KSrBiBr6 (P312)

KSrBiBr6 was modelled from CsSrBiBr6 (P312) by replacing Cs by K.

Our DFT code relaxed the cell in r2SCAN, with our DFT code's soft PAW datasets, plane waves to 500 eV, Gaussian smearing of 0.02 eV. A copy was also relaxed with the hybrid HSE06 (our DFT code) and PBEsol (our DFT code).

Computing times, on virtual CPUs of a shared AMD EPYC server
Method | k-points | One run
r2SCAN (our DFT code) | 4×4×4 | 48 s on 1 CPU
PBEsol (our DFT code) | 4×4×4 | 28 s on 1 CPU
r2SCAN+D3(BJ) (GPAW) | 4×4×4 | not given
CAM-B3LYP (our DFT code) | 3×3×3 | 61 s on 2 CPUs
HSE06 (our DFT code) | 3×3×3 | 44 s on 2 CPUs
One run is the wall time to compute the 9-atom cell from scratch, at fixed geometry with those k-points, plus any analysis of its bands, orbitals and charges, which differs between methods. Semilocal runs correct the energies, forces and stresses of CAM-B3LYP (our DFT code) and HSE06 (our DFT code) for a coarse k-mesh, and a single run's time leaves them out.

Spin-orbit coupling is left out of the properties listed below, though the crystal holds Bi. The formation energy's elemental references include the Br2 molecule. The HSE06 k-mesh is coarse, which can put its gap about 0.05 eV off.

Property | r2SCAN | HSE06 | PBEsol
Band gap (eV) | 4.00 | 4.51 | 3.58
Formation energy (eV/atom) | −1.746 | −1.618 | −1.574
Volume per atom (Å³) | 39.49 | 40.74 | 38.57
Bulk modulus (GPa) | n/a | 10 | 11
Harmonic-mean electron mass (m_e) | 1.054 | n/a | 0.968
Mean electronic permittivity | 3.12 | n/a | 3.36

In r2SCAN the gap is nearly direct; the valence edge is mainly Br p; the conduction edge is mainly Bi p and Br p. CAM-B3LYP typically makes a semiconductor's gap 2.5 eV too wide. The hybrid CAM-B3LYP in our DFT code disagrees on the band gap, giving 7.10 eV.

At 0 K, r2SCAN finds a vibration that is very soft or unstable, though the hybrid CAM-B3LYP in our DFT code finds no imaginary vibration at the zone centre.

data_KSrBiBr6
_symmetry_space_group_name_H-M 'P312'
_symmetry_Int_Tables_number 149
_cell_length_a 7.663
_cell_length_b 7.663
_cell_length_c 6.988
_cell_angle_alpha 90
_cell_angle_beta 90
_cell_angle_gamma 120
loop_
_atom_site_label
_atom_site_fract_x
_atom_site_fract_y
_atom_site_fract_z
Br1 0.6471 0.017 0.2622
Sr1 0.3333 0.6667 0.5
K1 0 0 0
Bi1 0.6667 0.3333 0.5

K has 6 Br at 3.32 Å; Sr has 6 Br at 3.05 Å; Bi has 6 Br at 2.88 Å.